Relaxed structures: Au3Sn

In Au3Sn, every Au atom was replaced by Cu, Pd or Ag. Each began in the structure of Au3Sn, and the atoms and the lattice relaxed within its symmetry.

Cu3Sn (P-6m2), unstable to distortion according to a learned potential, relaxed in LDA (GPAW):
{"group": "P-6m2", "cell": {"a": 2.969, "c": 7.622}, "sites": [["Cu", "1b", 0, 0, 0.5], ["Cu", "2i", "2/3", "1/3", 0.2745], ["Sn", "1a", 0, 0, 0]]}

Pd3Sn (P-6m2), relaxed in LDA (GPAW):
{"group": "P-6m2", "cell": {"a": 2.996, "c": 8.29}, "sites": [["Pd", "1b", 0, 0, 0.5], ["Pd", "2i", "2/3", "1/3", 0.2443], ["Sn", "1a", 0, 0, 0]]}

Cu3Sn (P-6m2), held on the lattice of Au3Sn, relaxed in LDA (GPAW):
{"group": "P-6m2", "cell": {"a": 3.007, "c": 9.459}, "sites": [["Cu", "1b", 0, 0, 0.5], ["Cu", "2i", "2/3", "1/3", 0.3077], ["Sn", "1a", 0, 0, 0]]}
